Relaxed structures: SiO2

Biaxial strain was applied to SiO2 in the (0001) plane. Positive strain is tensile. The atoms and the rest of the lattice relaxed, so that the only stress is the imposed one.

SiO2 (P6222), +1% biaxial strain in the (0001) plane, relaxed in PBEsol (Quantum ESPRESSO):
{"group": "P6_222", "cell": {"a": 5.134, "c": 5.495}, "sites": [["O", "6j", 0.2086, 0.4172, 0.5], ["Si", "3c", 0, 0.5, "2/3"]]}

SiO2 (P6222), +2% biaxial strain in the (0001) plane, relaxed in PBEsol (Quantum ESPRESSO):
{"group": "P6_222", "cell": {"a": 5.185, "c": 5.427}, "sites": [["O", "6j", 0.2094, 0.4188, 0.5], ["Si", "3c", 0, 0.5, "2/3"]]}

SiO2 (P6222), +3% biaxial strain in the (0001) plane, relaxed in PBEsol (Quantum ESPRESSO):
{"group": "P6_222", "cell": {"a": 5.236, "c": 5.356}, "sites": [["O", "6j", 0.2101, 0.4202, 0.5], ["Si", "3c", 0, 0.5, "2/3"]]}

SiO2 (P6222), +3% biaxial strain in the (0001) plane, other dimensions held, relaxed in PBEsol (Quantum ESPRESSO):
{"group": "P6_222", "cell": {"a": 5.236, "c": 5.563}, "sites": [["O", "6j", 0.2126, 0.4252, 0.5], ["Si", "3c", 0, 0.5, "2/3"]]}
